Relaxed structures: SrAuAs

Biaxial strain was applied to SrAuAs in the (0001) plane. Positive strain is tensile. Indices refer to the conventional cell of the ordered crystal (P-6m2). The atoms and the rest of the lattice relaxed, so that the only stress is the imposed one.

SrAuAs (P-6m2), relaxed in r2SCAN (our DFT code):
{"group": "P-6m2", "cell": {"a": 4.452, "c": 4.37}, "sites": [["As", "1f", "2/3", "1/3", 0.5], ["Au", "1d", "1/3", "2/3", 0.5], ["Sr", "1a", 0, 0, 0]]}

SrAuAs (P-6m2), relaxed in PBEsol (VASP):
{"group": "P-6m2", "cell": {"a": 4.408, "c": 4.346}, "sites": [["As", "1f", "2/3", "1/3", 0.5], ["Au", "1d", "1/3", "2/3", 0.5], ["Sr", "1a", 0, 0, 0]]}

SrAuAs (P-6m2), relaxed in LDA (GPAW):
{"group": "P-6m2", "cell": {"a": 4.378, "c": 4.287}, "sites": [["As", "1f", "2/3", "1/3", 0.5], ["Au", "1d", "1/3", "2/3", 0.5], ["Sr", "1a", 0, 0, 0]]}

SrAuAs (P-6m2), relaxed in TM (VASP):
{"group": "P-6m2", "cell": {"a": 4.426, "c": 4.31}, "sites": [["As", "1f", "2/3", "1/3", 0.5], ["Au", "1d", "1/3", "2/3", 0.5], ["Sr", "1a", 0, 0, 0]]}

SrAuAs (P-6m2), relaxed in HSE06 (our DFT code):
{"group": "P-6m2", "cell": {"a": 4.457, "c": 4.374}, "sites": [["As", "1f", "2/3", "1/3", 0.5], ["Au", "1d", "1/3", "2/3", 0.5], ["Sr", "1a", 0, 0, 0]]}

SrAuAs (P-6m2), relaxed in HSE03+SOC (our DFT code):
{"group": "P-6m2", "cell": {"a": 4.445, "c": 4.385}, "sites": [["As", "1f", "2/3", "1/3", 0.5], ["Au", "1d", "1/3", "2/3", 0.5], ["Sr", "1a", 0, 0, 0]]}

SrAuAs (P-6m2), -2.4% biaxial strain in the (0001) plane, relaxed in r2SCAN (our DFT code):
{"group": "P-6m2", "cell": {"a": 4.345, "c": 4.436}, "sites": [["As", "1f", "2/3", "1/3", 0.5], ["Au", "1d", "1/3", "2/3", 0.5], ["Sr", "1a", 0, 0, 0]]}

SrAuAs (P-6m2), -2.4% biaxial strain in the (0001) plane, relaxed in PBEsol (VASP):
{"group": "P-6m2", "cell": {"a": 4.303, "c": 4.418}, "sites": [["As", "1f", "2/3", "1/3", 0.5], ["Au", "1d", "1/3", "2/3", 0.5], ["Sr", "1a", 0, 0, 0]]}

SrAuAs (P-6m2), -2.4% biaxial strain in the (0001) plane, relaxed in LDA (GPAW):
{"group": "P-6m2", "cell": {"a": 4.273, "c": 4.361}, "sites": [["As", "1f", "2/3", "1/3", 0.5], ["Au", "1d", "1/3", "2/3", 0.5], ["Sr", "1a", 0, 0, 0]]}

SrAuAs (P-6m2), -2.4% biaxial strain in the (0001) plane, relaxed in TM (VASP):
{"group": "P-6m2", "cell": {"a": 4.32, "c": 4.384}, "sites": [["As", "1f", "2/3", "1/3", 0.5], ["Au", "1d", "1/3", "2/3", 0.5], ["Sr", "1a", 0, 0, 0]]}

SrAuAs (P-6m2), -2.4% biaxial strain in the (0001) plane, relaxed in HSE06 (our DFT code):
{"group": "P-6m2", "cell": {"a": 4.351, "c": 4.427}, "sites": [["As", "1f", "2/3", "1/3", 0.5], ["Au", "1d", "1/3", "2/3", 0.5], ["Sr", "1a", 0, 0, 0]]}

SrAuAs (P-6m2), -2.4% biaxial strain in the (0001) plane, relaxed in HSE03+SOC (our DFT code):
{"group": "P-6m2", "cell": {"a": 4.338, "c": 4.446}, "sites": [["As", "1f", "2/3", "1/3", 0.5], ["Au", "1d", "1/3", "2/3", 0.5], ["Sr", "1a", 0, 0, 0]]}

SrAuAs (P-6m2), -1.2% biaxial strain in the (0001) plane, relaxed in r2SCAN (our DFT code):
{"group": "P-6m2", "cell": {"a": 4.399, "c": 4.401}, "sites": [["As", "1f", "2/3", "1/3", 0.5], ["Au", "1d", "1/3", "2/3", 0.5], ["Sr", "1a", 0, 0, 0]]}

SrAuAs (P-6m2), -1.2% biaxial strain in the (0001) plane, relaxed in PBEsol (VASP):
{"group": "P-6m2", "cell": {"a": 4.356, "c": 4.38}, "sites": [["As", "1f", "2/3", "1/3", 0.5], ["Au", "1d", "1/3", "2/3", 0.5], ["Sr", "1a", 0, 0, 0]]}

SrAuAs (P-6m2), -1.2% biaxial strain in the (0001) plane, relaxed in LDA (GPAW):
{"group": "P-6m2", "cell": {"a": 4.325, "c": 4.322}, "sites": [["As", "1f", "2/3", "1/3", 0.5], ["Au", "1d", "1/3", "2/3", 0.5], ["Sr", "1a", 0, 0, 0]]}

SrAuAs (P-6m2), -1.2% biaxial strain in the (0001) plane, relaxed in TM (VASP):
{"group": "P-6m2", "cell": {"a": 4.373, "c": 4.345}, "sites": [["As", "1f", "2/3", "1/3", 0.5], ["Au", "1d", "1/3", "2/3", 0.5], ["Sr", "1a", 0, 0, 0]]}

SrAuAs (P-6m2), -1.2% biaxial strain in the (0001) plane, relaxed in HSE06 (our DFT code):
{"group": "P-6m2", "cell": {"a": 4.404, "c": 4.399}, "sites": [["As", "1f", "2/3", "1/3", 0.5], ["Au", "1d", "1/3", "2/3", 0.5], ["Sr", "1a", 0, 0, 0]]}

SrAuAs (P-6m2), -1.2% biaxial strain in the (0001) plane, relaxed in HSE03+SOC (our DFT code):
{"group": "P-6m2", "cell": {"a": 4.391, "c": 4.412}, "sites": [["As", "1f", "2/3", "1/3", 0.5], ["Au", "1d", "1/3", "2/3", 0.5], ["Sr", "1a", 0, 0, 0]]}

SrAuAs (P-6m2), +1.2% biaxial strain in the (0001) plane, relaxed in r2SCAN (our DFT code):
{"group": "P-6m2", "cell": {"a": 4.506, "c": 4.343}, "sites": [["As", "1f", "2/3", "1/3", 0.5], ["Au", "1d", "1/3", "2/3", 0.5], ["Sr", "1a", 0, 0, 0]]}

SrAuAs (P-6m2), +1.2% biaxial strain in the (0001) plane, relaxed in PBEsol (VASP):
{"group": "P-6m2", "cell": {"a": 4.461, "c": 4.316}, "sites": [["As", "1f", "2/3", "1/3", 0.5], ["Au", "1d", "1/3", "2/3", 0.5], ["Sr", "1a", 0, 0, 0]]}

SrAuAs (P-6m2), +1.2% biaxial strain in the (0001) plane, relaxed in LDA (GPAW):
{"group": "P-6m2", "cell": {"a": 4.43, "c": 4.255}, "sites": [["As", "1f", "2/3", "1/3", 0.5], ["Au", "1d", "1/3", "2/3", 0.5], ["Sr", "1a", 0, 0, 0]]}

SrAuAs (P-6m2), +1.2% biaxial strain in the (0001) plane, relaxed in TM (VASP):
{"group": "P-6m2", "cell": {"a": 4.479, "c": 4.279}, "sites": [["As", "1f", "2/3", "1/3", 0.5], ["Au", "1d", "1/3", "2/3", 0.5], ["Sr", "1a", 0, 0, 0]]}

SrAuAs (P-6m2), +1.2% biaxial strain in the (0001) plane, relaxed in HSE06 (our DFT code):
{"group": "P-6m2", "cell": {"a": 4.511, "c": 4.35}, "sites": [["As", "1f", "2/3", "1/3", 0.5], ["Au", "1d", "1/3", "2/3", 0.5], ["Sr", "1a", 0, 0, 0]]}

SrAuAs (P-6m2), +1.2% biaxial strain in the (0001) plane, relaxed in HSE03+SOC (our DFT code):
{"group": "P-6m2", "cell": {"a": 4.498, "c": 4.361}, "sites": [["As", "1f", "2/3", "1/3", 0.5], ["Au", "1d", "1/3", "2/3", 0.5], ["Sr", "1a", 0, 0, 0]]}

SrAuAs (P-6m2), +2.4% biaxial strain in the (0001) plane, relaxed in r2SCAN (our DFT code):
{"group": "P-6m2", "cell": {"a": 4.559, "c": 4.319}, "sites": [["As", "1f", "2/3", "1/3", 0.5], ["Au", "1d", "1/3", "2/3", 0.5], ["Sr", "1a", 0, 0, 0]]}

SrAuAs (P-6m2), +2.4% biaxial strain in the (0001) plane, relaxed in PBEsol (VASP):
{"group": "P-6m2", "cell": {"a": 4.514, "c": 4.288}, "sites": [["As", "1f", "2/3", "1/3", 0.5], ["Au", "1d", "1/3", "2/3", 0.5], ["Sr", "1a", 0, 0, 0]]}

SrAuAs (P-6m2), +2.4% biaxial strain in the (0001) plane, relaxed in LDA (GPAW):
{"group": "P-6m2", "cell": {"a": 4.483, "c": 4.225}, "sites": [["As", "1f", "2/3", "1/3", 0.5], ["Au", "1d", "1/3", "2/3", 0.5], ["Sr", "1a", 0, 0, 0]]}

SrAuAs (P-6m2), +2.4% biaxial strain in the (0001) plane, relaxed in TM (VASP):
{"group": "P-6m2", "cell": {"a": 4.532, "c": 4.25}, "sites": [["As", "1f", "2/3", "1/3", 0.5], ["Au", "1d", "1/3", "2/3", 0.5], ["Sr", "1a", 0, 0, 0]]}

SrAuAs (P-6m2), +2.4% biaxial strain in the (0001) plane, relaxed in HSE06 (our DFT code):
{"group": "P-6m2", "cell": {"a": 4.564, "c": 4.33}, "sites": [["As", "1f", "2/3", "1/3", 0.5], ["Au", "1d", "1/3", "2/3", 0.5], ["Sr", "1a", 0, 0, 0]]}

SrAuAs (P-6m2), +2.4% biaxial strain in the (0001) plane, relaxed in HSE03+SOC (our DFT code):
{"group": "P-6m2", "cell": {"a": 4.551, "c": 4.339}, "sites": [["As", "1f", "2/3", "1/3", 0.5], ["Au", "1d", "1/3", "2/3", 0.5], ["Sr", "1a", 0, 0, 0]]}

SrAuAs (P-6m2), +2.4% biaxial strain in the (0001) plane, other dimensions held, relaxed in r2SCAN (our DFT code):
{"group": "P-6m2", "cell": {"a": 4.559, "c": 4.37}, "sites": [["As", "1f", "2/3", "1/3", 0.5], ["Au", "1d", "1/3", "2/3", 0.5], ["Sr", "1a", 0, 0, 0]]}

SrAuAs (P-6m2), +2.4% biaxial strain in the (0001) plane, other dimensions held, relaxed in PBEsol (VASP):
{"group": "P-6m2", "cell": {"a": 4.514, "c": 4.346}, "sites": [["As", "1f", "2/3", "1/3", 0.5], ["Au", "1d", "1/3", "2/3", 0.5], ["Sr", "1a", 0, 0, 0]]}

SrAuAs (P-6m2), +2.4% biaxial strain in the (0001) plane, other dimensions held, relaxed in LDA (GPAW):
{"group": "P-6m2", "cell": {"a": 4.483, "c": 4.287}, "sites": [["As", "1f", "2/3", "1/3", 0.5], ["Au", "1d", "1/3", "2/3", 0.5], ["Sr", "1a", 0, 0, 0]]}

SrAuAs (P-6m2), +2.4% biaxial strain in the (0001) plane, other dimensions held, relaxed in TM (VASP):
{"group": "P-6m2", "cell": {"a": 4.532, "c": 4.31}, "sites": [["As", "1f", "2/3", "1/3", 0.5], ["Au", "1d", "1/3", "2/3", 0.5], ["Sr", "1a", 0, 0, 0]]}

SrAuAs (P-6m2), +2.4% biaxial strain in the (0001) plane, other dimensions held, relaxed in HSE06 (our DFT code):
{"group": "P-6m2", "cell": {"a": 4.564, "c": 4.374}, "sites": [["As", "1f", "2/3", "1/3", 0.5], ["Au", "1d", "1/3", "2/3", 0.5], ["Sr", "1a", 0, 0, 0]]}

SrAuAs (P-6m2), +2.4% biaxial strain in the (0001) plane, other dimensions held, relaxed in HSE03+SOC (our DFT code):
{"group": "P-6m2", "cell": {"a": 4.551, "c": 4.385}, "sites": [["As", "1f", "2/3", "1/3", 0.5], ["Au", "1d", "1/3", "2/3", 0.5], ["Sr", "1a", 0, 0, 0]]}
